Relaxed structures: SrRu2Ga5

In SrRu2Ga5, a fraction x of the Sr atoms was replaced by Ca. Every composition used one cell of 16 atoms with 2 of these sites, and the atoms and the lattice relaxed.

SrRu2Ga5 (C2/m), relaxed in r2SCAN (our DFT code):
{"group": "C2/m", "cell": {"a": 11.221, "b": 7.121, "c": 3.979, "beta": 110.67}, "sites": [["Ga", "2b", 0, 0.5, 0], ["Ga", "8j", 0.1526, 0.3028, 0.652], ["Ru", "4i", 0.2291, 0.5, 0.2283], ["Sr", "2a", 0, 0, 0]]}

SrRu2Ga5 (C2/m), relaxed in PBEsol (our DFT code):
{"group": "C2/m", "cell": {"a": 11.104, "b": 7.146, "c": 3.915, "beta": 110.59}, "sites": [["Ga", "2b", 0, 0.5, 0], ["Ga", "8j", 0.1508, 0.3023, 0.6504], ["Ru", "4i", 0.2313, 0.5, 0.2309], ["Sr", "2a", 0, 0, 0]]}

SrRu2Ga5 (C2/m), relaxed in GAM (VASP):
{"group": "C2/m", "cell": {"a": 11.262, "b": 7.317, "c": 3.891, "beta": 110.17}, "sites": [["Ga", "2b", 0, 0.5, 0], ["Ga", "8j", 0.1457, 0.3063, 0.6455], ["Ru", "4i", 0.2384, 0.5, 0.2381], ["Sr", "2a", 0, 0, 0]]}

SrRu2Ga5 (C2/m), relaxed in r2SCAN+D3(BJ)-ATM (our DFT code):
{"group": "C2/m", "cell": {"a": 11.161, "b": 7.104, "c": 3.955, "beta": 110.65}, "sites": [["Ga", "2b", 0, 0.5, 0], ["Ga", "8j", 0.1514, 0.3028, 0.6507], ["Ru", "4i", 0.23, 0.5, 0.2292], ["Sr", "2a", 0, 0, 0]]}

SrRu2Ga5 (C2/m), relaxed in HSE06 (our DFT code):
{"group": "C2/m", "cell": {"a": 11.227, "b": 7.18, "c": 3.952, "beta": 110.52}, "sites": [["Ga", "2b", 0, 0.5, 0], ["Ga", "8j", 0.1544, 0.3019, 0.6538], ["Ru", "4i", 0.2289, 0.5, 0.2283], ["Sr", "2a", 0, 0, 0]]}

SrCaRu4Ga10 (C2/m), relaxed in PBEsol (our DFT code):
{"group": "C2/m", "cell": {"a": 10.993, "b": 7.19, "c": 7.704, "beta": 110.6}, "sites": [["Ca", "2a", 0, 0, 0], ["Ga", "2b", 0, 0.5, 0], ["Ga", "2d", 0, 0.5, 0.5], ["Ga", "8j", 0.1386, 0.2926, 0.8241], ["Ga", "8j", 0.1609, 0.3085, 0.3278], ["Ru", "4i", 0.231, 0.5, 0.6337], ["Ru", "4i", 0.2361, 0.5, 0.1015], ["Sr", "2c", 0, 0, 0.5]]}

SrCaRu4Ga10 (C2/m), relaxed in r2SCAN+D3(BJ)-ATM (our DFT code):
{"group": "C2/m", "cell": {"a": 11.047, "b": 7.146, "c": 7.781, "beta": 110.79}, "sites": [["Ca", "2a", 0, 0, 0], ["Ga", "2b", 0, 0.5, 0], ["Ga", "2d", 0, 0.5, 0.5], ["Ga", "8j", 0.1387, 0.2928, 0.8246], ["Ga", "8j", 0.1619, 0.3092, 0.3287], ["Ru", "4i", 0.2294, 0.5, 0.6338], ["Ru", "4i", 0.2353, 0.5, 0.1011], ["Sr", "2c", 0, 0, 0.5]]}

SrCaRu4Ga10 (C2/m), relaxed in HISS (our DFT code):
{"group": "C2/m", "cell": {"a": 11.069, "b": 7.19, "c": 7.794, "beta": 111.08}, "sites": [["Ca", "2a", 0, 0, 0], ["Ga", "2b", 0, 0.5, 0], ["Ga", "2d", 0, 0.5, 0.5], ["Ga", "8j", 0.141, 0.2896, 0.8267], ["Ga", "8j", 0.1708, 0.3133, 0.3342], ["Ru", "4i", 0.2275, 0.5, 0.6403], ["Ru", "4i", 0.2343, 0.5, 0.0958], ["Sr", "2c", 0, 0, 0.5]]}

SrCaRu4Ga10 (C2/m), relaxed in HSE06 (our DFT code):
{"group": "C2/m", "cell": {"a": 11.103, "b": 7.237, "c": 7.801, "beta": 110.93}, "sites": [["Ca", "2a", 0, 0, 0], ["Ga", "2b", 0, 0.5, 0], ["Ga", "2d", 0, 0.5, 0.5], ["Ga", "8j", 0.1415, 0.2901, 0.8266], ["Ga", "8j", 0.1681, 0.311, 0.3324], ["Ru", "4i", 0.2281, 0.5, 0.6377], ["Ru", "4i", 0.2343, 0.5, 0.0977], ["Sr", "2c", 0, 0, 0.5]]}

CaRu2Ga5 (C2/m), relaxed in r2SCAN (our DFT code) (doubtful):
{"group": "C2/m", "cell": {"a": 10.879, "b": 7.826, "c": 3.443, "beta": 108.44}, "sites": [["Ca", "2a", 0, 0, 0], ["Ga", "2b", 0, 0.5, 0], ["Ga", "8j", 0.1476, 0.2843, 0.6477], ["Ru", "4i", 0.2341, 0.5, 0.234]]}

CaRu2Ga5 (C2/m), relaxed in PBEsol (our DFT code):
{"group": "C2/m", "cell": {"a": 10.828, "b": 7.822, "c": 3.376, "beta": 108.15}, "sites": [["Ca", "2a", 0, 0, 0], ["Ga", "2b", 0, 0.5, 0], ["Ga", "8j", 0.1457, 0.2831, 0.6457], ["Ru", "4i", 0.2353, 0.5, 0.2351]]}

CaRu2Ga5 (started in C2/m), relaxed in r2SCAN+D3(BJ)-ATM (our DFT code):
{"group": "Immm", "cell": {"a": 3.411, "b": 7.826, "c": 10.276}, "sites": [["Ca", "2a", 0, 0, 0], ["Ga", "2d", 0, 0.5, 0], ["Ga", "8l", 0, 0.2163, 0.3531], ["Ru", "4j", 0, 0.5, 0.2347]]}

CaRu2Ga5 (C2/m), relaxed in HISS (our DFT code):
{"group": "C2/m", "cell": {"a": 10.833, "b": 7.937, "c": 3.349, "beta": 108.0}, "sites": [["Ca", "2a", 0, 0, 0], ["Ga", "2b", 0, 0.5, 0], ["Ga", "8j", 0.1492, 0.282, 0.6491], ["Ru", "4i", 0.2332, 0.5, 0.2331]]}

CaRu2Ga5 (started in C2/m), relaxed in HSE06 (our DFT code):
{"group": "Immm", "cell": {"a": 3.37, "b": 7.956, "c": 10.349}, "sites": [["Ca", "2a", 0, 0, 0], ["Ga", "2d", 0, 0.5, 0], ["Ga", "8l", 0, 0.2183, 0.3514], ["Ru", "4j", 0, 0.5, 0.2332]]}
